Crystal record: NiPtAl14 (Cmmm)

NiPtAl14 was derived from NiAl7 (I4/mmm; itself made from Al by substitution) by replacing 50% of the Ni by Pt in an ordered pattern.

We optimised the atoms and lattice with plane-wave PBEsol, keeping the symmetry. For comparison we relaxed it with the machine-learned potential PET-OMat-S.

Computing times, on virtual CPUs of a shared Intel Xeon (Granite Rapids) server
Method | k-points | One run
PBEsol | 6×6×6 | 2.8 min on 1 CPU
r2SCAN | 6×6×6 | 96 s on 1 CPU
PET-OMat-S | n/a | under 1 s on 1 CPU
One run is the wall time to compute the 16-atom cell from scratch, at fixed geometry with those k-points, plus any analysis of its bands, orbitals and charges, which differs between methods.

The density of states is a broadened average over interpolated bands, and can be 20% or more from the value at the Fermi level itself. The properties listed below are for a state with no moment on Ni.

The crystal is orthorhombic, Cmmm (No. 65), with a = 5.607 Å, b = 15.544 Å, c = 5.588 Å. Its sites are Al 4i (0, 0.2514, 0), 4j (0, 0.2454, 1/2), 16r (0.255, 0.1189, 0.254), 2d (0, 0, 1/2), 2b (0, 1/2, 0); Pt 2a (0, 0, 0); Ni 2c (0, 1/2, 1/2).

Formation energy (eV/atom): PBEsol gives −0.192, PET-OMat-S gives −0.174
Volume per atom (Å³): PBEsol gives 15.22, PET-OMat-S gives 15.48
Bulk modulus (GPa): PBEsol gives 105, PET-OMat-S gives 96
Density of states within 0.4 eV of E_F (states/eV per atom): PBEsol gives 0.36
Shear modulus (GPa): PBEsol gives 52, PET-OMat-S gives 32

It has no band gap in PBEsol.

At 0 K, PBEsol finds no imaginary vibration at the zone centre.